Crystal record: Mg2TiSiN4 (Pmc21)

This crystal was built from Mg2TiSiN4 (Pmn21) by rearranging the Si and Ti atoms into a pattern of space group Pmc21.

Method
HSE06: hybrid DFT (VASP), gave the structure
r2SCAN: meta-GGA DFT (VASP), relaxed for itself
SevenNet-l3i5: machine-learned potential, relaxed for itself
GLLB-SC: DFT with a model potential (GPAW), at the HSE06 geometry

Computing times, on virtual CPUs of a shared Intel Xeon server
Method | k-points | One run
HSE06 (VASP) | 3×3×3 | not given
r2SCAN (VASP) | 4×5×5 | not given
GLLB-SC (GPAW) | 4×5×5 | 6.7 min on 2 CPUs
TM (VASP) | 4×5×5 | not given
N12-SX (VASP) | 2×3×3 | not given
SevenNet-l3i5 | n/a | 1.2 s on 1 CPU
One run is the wall time to compute the 16-atom cell from scratch, at fixed geometry with those k-points, plus any analysis of its bands, orbitals and charges, which differs between methods. Semilocal runs correct the energies, forces and stresses of HSE06 (VASP) for a coarse k-mesh, and a single run's time leaves them out.

The HSE06 k-mesh is coarse, which can put its gap about 0.05 eV off.

Properties
Property | Method and value
Band gap (eV) | HSE06 gives 3.59, r2SCAN gives 2.56, GLLB-SC gives 4.03
Formation energy (eV/atom) | HSE06 gives −1.320, r2SCAN gives −1.435, SevenNet-l3i5 gives −1.230
Volume per atom (Å³) | HSE06 gives 11.32, r2SCAN gives 11.38, SevenNet-l3i5 gives 11.68
Bulk modulus (GPa) | SevenNet-l3i5 gives 144
Harmonic-mean electron mass (m_e) | r2SCAN gives 3.182

Stability
At 0 K, SevenNet-l3i5 finds no imaginary vibration in a supercell of 32 atoms.

Structure
data_Mg2TiSiN4
_symmetry_space_group_name_H-M 'Pmc21'
_symmetry_Int_Tables_number 26
_cell_length_a 6.396
_cell_length_b 5.703
_cell_length_c 4.967
_cell_angle_alpha 90
_cell_angle_beta 90
_cell_angle_gamma 90
loop_
_atom_site_label
_atom_site_fract_x
_atom_site_fract_y
_atom_site_fract_z
N1 0 0.1196 0.8671
N2 0.5 0.1487 0.8981
N3 0.2307 0.3101 0.4331
Mg1 0.236 0.3299 0.0063
Si1 0 0.1545 0.5193
Ti1 0.5 0.1644 0.5156

Mg has 4 N at 2.05 to 2.12 Å; Ti has 4 N at 1.88 to 1.96 Å; Si has 4 N at 1.74 to 1.77 Å.